Crystal record: Co6AgIr (P-3m1)

Co6AgIr was modelled from Co (P63/mmc) by replacing 25% of the Co by Ir in an ordered pattern, then making a 2 + 2 superlattice of Ir and Ag (0001) planes.

How was it computed?
We optimised the atoms and lattice with plane-wave PBE in VASP, keeping the symmetry. For comparison we relaxed it with the machine-learned potential PET-OMat-S.

Computing times, on virtual CPUs of a shared server
Method | k-points | One run
PBE (VASP) | 7×7×4 | 2.7 min on 8 CPUs
PET-OMat-S | n/a | under 1 s on 1 CPU
One run is the wall time to compute the 16-atom cell from scratch, at fixed geometry with those k-points, plus any analysis of its bands, orbitals and charges, which differs between methods.

The density of states is a broadened average over interpolated bands, and can be 20% or more from the value at the Fermi level itself. The spins were started parallel, and another order may lie lower.

Where are the atoms?
data_Co6AgIr
_symmetry_space_group_name_H-M 'P-3m1'
_symmetry_Int_Tables_number 164
_cell_length_a 5.217
_cell_length_b 5.217
_cell_length_c 8.312
_cell_angle_alpha 90
_cell_angle_beta 90
_cell_angle_gamma 120
loop_
_atom_site_label
_atom_site_fract_x
_atom_site_fract_y
_atom_site_fract_z
Co1 0.1552 0.3105 0.1313
Co2 0.3212 0.1606 0.3806
Ag1 0.6667 0.3333 0.1208
Ir1 0.3333 0.6667 0.3704

What does the calculation predict?
Property | PBE | PET-OMat-S
Formation energy (eV/atom) | 0.152 | 0.156
Spin moment per atom (μB) | 1.34 | n/a
Volume per atom (Å³) | 12.24 | 12.26
Bulk modulus (GPa) | n/a | 168
Density of states within 0.4 eV of E_F (states/eV per atom) | 1.10 | n/a

It has no band gap in PBE, and the states at the Fermi level are mainly Co d.

What is known of its stability?
At 0 K, PET-OMat-S finds no imaginary vibration in a supercell of 64 atoms. In PBE it is unstable against its elements.